Relaxed structures: Sc3VO6

In Sc3VO6, every V atom was replaced by Al, Ga or In. Each began in the structure of Sc3VO6, and the atoms and the lattice relaxed within its symmetry.

Sc3AlO6 (R3), relaxed in r2SCAN (VASP):
{"group": "R3", "cell": {"a": 5.208, "c": 13.861}, "sites": [["Al", "3a", 0, 0, 0.1506], ["O", "9b", 0.0042, 0.3722, 0.4176], ["O", "9b", 0.0129, 0.7195, 0.2448], ["Sc", "3a", 0, 0, 0.3615], ["Sc", "3a", 0, 0, 0.6439], ["Sc", "3a", 0, 0, 0.8569]]}

Sc3GaO6 (R3), relaxed in r2SCAN (VASP):
{"group": "R3", "cell": {"a": 5.262, "c": 14.065}, "sites": [["Ga", "3a", 0, 0, 0.147], ["O", "9b", 0.0068, 0.71, 0.2477], ["O", "9b", 0.0161, 0.37, 0.4173], ["Sc", "3a", 0, 0, 0.3581], ["Sc", "3a", 0, 0, 0.6437], ["Sc", "3a", 0, 0, 0.8563]]}

Sc3InO6 (R3), relaxed in r2SCAN (VASP):
{"group": "R3", "cell": {"a": 5.385, "c": 14.394}, "sites": [["In", "3a", 0, 0, 0.1418], ["O", "9b", 0.0311, 0.6695, 0.9184], ["O", "9b", 0.0444, 0.3662, 0.4163], ["Sc", "3a", 0, 0, 0.354], ["Sc", "3a", 0, 0, 0.6443], ["Sc", "3a", 0, 0, 0.8559]]}

Sc3InO6 (R3), held on the lattice of Sc3VO6, relaxed in r2SCAN (VASP):
{"group": "R3", "cell": {"a": 5.273, "c": 14.116}, "sites": [["In", "3a", 0, 0, 0.141], ["O", "9b", 0.0316, 0.6695, 0.9184], ["O", "9b", 0.0453, 0.3662, 0.4165], ["Sc", "3a", 0, 0, 0.3543], ["Sc", "3a", 0, 0, 0.6437], ["Sc", "3a", 0, 0, 0.8563]]}

Sc3InO6 (R3), held on the lattice of Sc3VO6, relaxed in PBEsol (VASP):
{"group": "R3", "cell": {"a": 5.238, "c": 14.018}, "sites": [["In", "3a", 0, 0, 0.8597], ["O", "9b", 0.0033, 0.6985, 0.748], ["O", "9b", 0.0142, 0.3, 0.2502], ["Sc", "3a", 0, 0, 0.1433], ["Sc", "3a", 0, 0, 0.3567], ["Sc", "3a", 0, 0, 0.6456]]}
